Relaxed structures: TaCoNi2

In TaCoNi2, a fraction x of the Co atoms was replaced by Fe. Every composition used one cell of 8 atoms with 2 of these sites, and the atoms and the lattice relaxed.

TaCoNi2 (Fmmm), relaxed in r2SCAN (our DFT code):
{"group": "Fmmm", "cell": {"a": 5.041, "b": 5.043, "c": 7.492}, "sites": [["Co", "4b", 0, 0, 0.5], ["Ni", "8f", 0.25, 0.25, 0.25], ["Ta", "4a", 0, 0, 0]]}

TaCoNi2 (Fmmm), relaxed in PBEsol (our DFT code):
{"group": "Fmmm", "cell": {"a": 5.03, "b": 5.033, "c": 7.457}, "sites": [["Co", "4b", 0, 0, 0.5], ["Ni", "8f", 0.25, 0.25, 0.25], ["Ta", "4a", 0, 0, 0]]}

TaCoNi2 (Fmmm), relaxed in BEEF-vdW (VASP):
{"group": "Fmmm", "cell": {"a": 5.109, "b": 5.112, "c": 7.586}, "sites": [["Co", "4b", 0, 0, 0.5], ["Ni", "8f", 0.25, 0.25, 0.25], ["Ta", "4a", 0, 0, 0]]}

TaCoNi2 (Fmmm), relaxed in r2SCAN+rVV10 (our DFT code):
{"group": "Fmmm", "cell": {"a": 5.026, "b": 5.028, "c": 7.467}, "sites": [["Co", "4b", 0, 0, 0.5], ["Ni", "8f", 0.25, 0.25, 0.25], ["Ta", "4a", 0, 0, 0]]}

TaCoNi2 (Fmmm), relaxed in HSE06 (our DFT code):
{"group": "Fmmm", "cell": {"a": 5.022, "b": 5.027, "c": 7.476}, "sites": [["Co", "4b", 0, 0, 0.5], ["Ni", "8f", 0.25, 0.25, 0.25], ["Ta", "4a", 0, 0, 0]]}

TaCoNi2 (Fmmm), relaxed in HSE12s (our DFT code):
{"group": "Fmmm", "cell": {"a": 5.056, "b": 5.059, "c": 7.387}, "sites": [["Co", "4b", 0, 0, 0.5], ["Ni", "8f", 0.25, 0.25, 0.25], ["Ta", "4a", 0, 0, 0]]}

Ta2FeCoNi4 (Cmmm), spin-polarized, relaxed in PBEsol (our DFT code):
{"group": "Cmmm", "cell": {"a": 5.043, "b": 7.491, "c": 5.041}, "sites": [["Co", "2d", 0, 0, 0.5], ["Fe", "2b", 0, 0.5, 0], ["Ni", "8m", 0.25, 0.25, 0.2501], ["Ta", "2a", 0, 0, 0], ["Ta", "2c", 0, 0.5, 0.5]]}

Ta2FeCoNi4 (Cmmm), spin-polarized, relaxed in BEEF-vdW (VASP):
{"group": "Cmmm", "cell": {"a": 5.134, "b": 7.609, "c": 5.133}, "sites": [["Co", "2d", 0, 0, 0.5], ["Fe", "2b", 0, 0.5, 0], ["Ni", "8m", 0.25, 0.25, 0.2504], ["Ta", "2a", 0, 0, 0], ["Ta", "2c", 0, 0.5, 0.5]]}

Ta2FeCoNi4 (Cmmm), spin-polarized, relaxed in r2SCAN+rVV10 (our DFT code):
{"group": "Cmmm", "cell": {"a": 5.062, "b": 7.52, "c": 5.069}, "sites": [["Co", "2d", 0, 0, 0.5], ["Fe", "2b", 0, 0.5, 0], ["Ni", "8m", 0.25, 0.25, 0.2516], ["Ta", "2a", 0, 0, 0], ["Ta", "2c", 0, 0.5, 0.5]]}

TaFeNi2 (started in I4/mmm), spin-polarized, relaxed in r2SCAN+rVV10 (our DFT code):
{"group": "Fmmm", "cell": {"a": 5.131, "b": 5.133, "c": 7.44}, "sites": [["Fe", "4b", 0, 0, 0.5], ["Ni", "8f", 0.25, 0.25, 0.25], ["Ta", "4a", 0, 0, 0]]}
